Relaxed structures: BiSbS3

A uniaxial stress strained a sheet of BiSbS3 in its plane, at right angles to a shortest lattice vector. Positive strain is tensile. The atoms and the rest of the lattice relaxed, so that the only stress is the imposed one.

A sheet of BiSbS3, -1.5% uniaxial strain in its plane, at right angles to a shortest lattice vector, relaxed in PBEsol (Quantum ESPRESSO):
5
Lattice="0 3.9446 0 -3.3501 -1.9723 0 0 0 19.5834" pbc="T T F"
S -2.199 0 6.501
Bi -1.096 1.972 7.999
S -3.35 -1.972 9.889
Sb -2.258 0 11.665
S -1.147 1.972 13.074

A sheet of BiSbS3, -0.75% uniaxial strain in its plane, at right angles to a shortest lattice vector, relaxed in PBEsol (Quantum ESPRESSO):
5
Lattice="0 3.9358 0 -3.3756 -1.9679 0 0 0 19.5834" pbc="T T F"
S -2.233 0 6.511
Bi -1.115 1.968 8.003
S 0 0 9.889
Sb -2.263 0 11.661
S -1.14 1.968 13.065

A sheet of BiSbS3, +0.75% uniaxial strain in its plane, at right angles to a shortest lattice vector, relaxed in PBEsol (Quantum ESPRESSO):
5
Lattice="0 3.9194 0 -3.4267 -1.9597 0 0 0 19.5834" pbc="T T F"
S -2.301 0 6.531
Bi -1.152 1.96 8.012
S -0.001 0 9.888
Sb -2.272 0 11.653
S -1.128 1.96 13.045

A sheet of BiSbS3, +1.5% uniaxial strain in its plane, at right angles to a shortest lattice vector, relaxed in PBEsol (Quantum ESPRESSO):
5
Lattice="0 3.9118 0 -3.4522 -1.9559 0 0 0 19.5834" pbc="T T F"
S -2.334 0 6.541
Bi -1.169 1.956 8.016
S -0.001 0 9.888
Sb -2.276 0 11.648
S -1.124 1.956 13.036

A sheet of BiSbS3, +1.5% uniaxial strain in its plane, at right angles to a shortest lattice vector, other dimensions held, relaxed in PBEsol (Quantum ESPRESSO):
5
Lattice="0 3.9273 0 -3.4522 -1.9637 0 0 0 19.5834" pbc="T T F"
S -2.327 0 6.548
Bi -1.165 1.964 8.019
S -0.001 0 9.888
Sb -2.281 0 11.645
S -1.129 1.964 13.028
